Relaxed structures: In5AlP2As4

One point defect at a time was put into In5AlP2As4: P vacancy (next to 4 In); Al interstitial. The perfect cell has 36 atoms. Its lattice was held, and the atoms relaxed.

In5AlP2As4 (Cm), relaxed in r2SCAN:
{"group": "Cm", "cell": {"a": 18.37, "b": 4.22, "c": 8.443, "beta": 103.36}, "sites": [["Al", "2a", 0.4179, 0.5, 0.2162], ["As", "2a", 0.1638, 0.5, 0.8321], ["As", "2a", 0.3335, 0, 0.6646], ["As", "2a", 0.3422, 0, 0.1753], ["As", "2a", 0.4947, 0.5, 0.0109], ["In", "2a", 0.0807, 0.5, 0.5301], ["In", "2a", 0.0817, 0.5, 0.0493], ["In", "2a", 0.2486, 0, 0.3704], ["In", "2a", 0.2519, 0, 0.8812], ["In", "2a", 0.4195, 0.5, 0.7027], ["P", "2a", 0.1675, 0.5, 0.3327], ["P", "2a", 0.4975, 0.5, 0.4845]]}

In5AlP2As4 (started in Cm), relaxed in PBEsol (doubtful: it relaxed to a cell whose proportions differ from the given one's by over 8%):
36
Lattice="1.9351 4.2069 -8.1862 -9.1429 -2.104 0.0112 -1.9348 8.4158 8.1874" pbc="T T T"
In -6.316 2.103 -5.738
As -4.815 4.207 -5.432
In -0.451 2.103 -4.337
In -0.451 6.311 -4.337
P -8.167 2.103 -3.96
P -8.166 6.311 -3.959
In -3.824 4.207 -3.026
In -3.824 8.415 -3.026
P -2.418 2.104 -2.72
P -2.418 6.311 -2.72
Al -7.222 2.103 -1.763
Al -7.222 6.311 -1.763
As -5.914 0 -1.429
As -5.914 4.207 -1.429
As -5.914 8.415 -1.428
In -1.399 2.104 -0.403
In -1.399 6.311 -0.402
In -1.399 10.519 -0.402
As -9.026 2.104 -0.074
As -9.026 6.311 -0.073
In -4.838 0 0.979
In -4.838 4.208 0.979
In -4.838 8.415 0.979
As -3.322 2.104 1.379
As -3.322 6.311 1.379
As -3.322 10.519 1.38
In -8.251 2.104 2.448
In -8.25 6.311 2.449
As -6.75 4.208 2.755
As -6.75 8.415 2.755
In -2.386 6.312 3.85
P -10.101 6.311 4.227
In -5.759 8.416 5.161
P -4.353 6.312 5.467
Al -9.157 6.312 6.424
As -10.961 6.312 8.113

A neutral P vacancy (next to 4 In) in In5AlP2As4 (Cm), 36-atom cell, relaxed in r2SCAN:
35
Lattice="1.9423 4.2195 -8.2168 -9.185 -2.1099 0.0096 -1.9422 8.4395 8.2171" pbc="T T T"
In -6.32 2.16 -5.834
As -4.781 4.201 -5.278
In -0.197 2.121 -4.583
In -0.479 6.353 -4.418
P -8.184 2.154 -3.975
P -8.197 6.322 -3.973
In -3.883 8.42 -3.021
In -3.649 4.077 -2.825
P -2.408 6.353 -2.724
Al -7.252 6.322 -1.761
Al -7.294 2.095 -1.728
As -5.938 0.012 -1.412
As -5.955 4.199 -1.425
As -5.97 8.449 -1.391
In -1.811 2.093 -0.959
In -1.35 6.32 -0.396
In -1.351 10.553 -0.416
As -0.002 0.135 -0.15
As -0.018 4.061 -0.164
As -9.022 6.337 -0.017
In -4.932 0.051 1.041
In -4.897 4.203 1.002
In -4.892 8.414 1.042
As -3.328 2.114 1.279
As -3.379 10.565 1.345
As -3.34 6.315 1.362
In -8.325 2.02 2.402
In -8.191 6.372 2.515
As -6.826 4.165 2.774
As -6.713 8.523 2.931
In -2.422 6.299 3.845
P -10.134 6.299 4.268
In -5.582 8.599 5.406
P -4.38 6.304 5.497
Al -9.226 6.352 6.496

A neutral P vacancy (next to 4 In) in In5AlP2As4 (Cm), 36-atom cell, relaxed in PBEsol (doubtful: it relaxed to a cell whose proportions differ from the given one's by over 8%):
35
Lattice="1.9351 4.2069 -8.1862 -9.1429 -2.104 0.0112 -1.9348 8.4158 8.1874" pbc="T T T"
In -6.325 2.129 -5.796
As -4.777 4.186 -5.326
In -0.448 6.331 -4.427
In -0.441 2.148 -4.277
P -8.157 2.141 -3.958
P -8.16 6.314 -3.963
In -3.854 8.397 -3.026
In -3.661 4.096 -2.921
P -2.381 6.323 -2.74
Al -7.198 6.3 -1.763
Al -7.249 2.103 -1.737
As -5.916 0.009 -1.405
As -5.887 4.179 -1.424
As -5.917 8.417 -1.385
In -1.704 2.044 -1.024
In -1.349 6.293 -0.402
In -1.359 10.507 -0.368
As -0.011 4.046 -0.172
As 0.017 0.107 -0.144
As -8.972 6.304 -0.018
In -4.865 0.032 1.016
In -4.841 4.188 0.999
In -4.847 8.416 1.042
As -3.263 2.102 1.22
As -3.317 6.306 1.37
As -3.339 10.536 1.439
In -8.294 2.035 2.39
In -8.195 6.364 2.523
As -6.792 4.168 2.748
As -6.689 8.494 2.905
In -2.401 6.306 3.856
P -10.121 6.321 4.26
In -5.596 8.564 5.364
P -4.361 6.3 5.503
Al -9.175 6.309 6.454

A neutral Al interstitial in In5AlP2As4 (Cm), 36-atom cell, relaxed in r2SCAN:
37
Lattice="1.9423 4.2195 -8.2168 -9.185 -2.1099 0.0096 -1.9422 8.4395 8.2171" pbc="T T T"
Al 0.11 4.221 -6.471
In -6.341 2.097 -5.723
As -4.858 4.218 -5.426
In -0.427 2.068 -4.256
In -0.446 6.358 -4.246
P -8.221 6.355 -3.948
P -8.191 2.106 -3.801
In -3.842 8.436 -3.051
In -3.854 4.217 -3.025
P -2.448 2.11 -2.724
P -2.452 6.322 -2.702
Al -7.25 6.333 -1.791
Al -7.261 2.125 -1.633
As -5.956 -0.001 -1.47
As -5.952 8.433 -1.49
As -5.957 4.234 -1.444
In -1.337 2.143 -0.458
In -1.335 10.519 -0.492
In -1.428 6.334 -0.382
As -9.043 6.305 -0.116
As -9.069 2.14 0.01
In -4.911 8.436 0.931
In -4.952 -0.024 0.953
In -4.898 4.251 0.966
As -3.319 2.1 1.395
As -3.368 6.347 1.379
As -3.295 10.546 1.39
In -8.273 6.325 2.398
In -8.304 2.116 2.518
As -6.786 4.218 2.768
As -6.782 8.431 2.76
In -2.422 6.335 3.838
P -10.121 6.3 4.16
In -5.794 8.444 5.173
P -4.389 6.334 5.466
Al -9.147 6.318 6.298
As -10.897 6.33 8.022

A neutral Al interstitial in In5AlP2As4 (Cm), 36-atom cell, relaxed in PBEsol (doubtful: it relaxed to a cell whose proportions differ from the given one's by over 8%):
37
Lattice="1.9351 4.2069 -8.1862 -9.1429 -2.104 0.0112 -1.9348 8.4158 8.1874" pbc="T T T"
Al 0.081 4.21 -6.45
In -6.224 2.095 -5.685
As -4.807 4.24 -5.406
In -0.44 2.052 -4.259
In -0.453 6.359 -4.259
P -8.148 2.103 -3.888
P -8.182 6.34 -3.947
In -3.812 4.214 -3.009
In -3.818 8.411 -3.032
P -2.429 2.106 -2.704
P -2.426 6.312 -2.691
Al -7.218 6.312 -1.79
Al -7.216 2.117 -1.69
As -5.93 -0.004 -1.477
As -5.927 4.222 -1.461
As -5.923 8.398 -1.479
In -1.345 10.472 -0.459
In -1.342 2.153 -0.436
In -1.411 6.319 -0.382
As -8.992 6.286 -0.091
As -9.007 2.139 -0.024
In -4.917 -0.011 0.931
In -4.892 8.379 0.93
In -4.906 4.252 0.951
As -3.333 2.126 1.378
As -3.344 6.312 1.372
As -3.316 10.491 1.381
In -8.269 6.305 2.431
In -8.27 2.121 2.49
As -6.764 4.218 2.767
As -6.736 8.373 2.77
In -2.42 6.311 3.83
P -10.101 6.274 4.193
In -5.747 8.413 5.173
P -4.361 6.31 5.462
Al -9.11 6.294 6.327
As -10.875 6.311 8.074
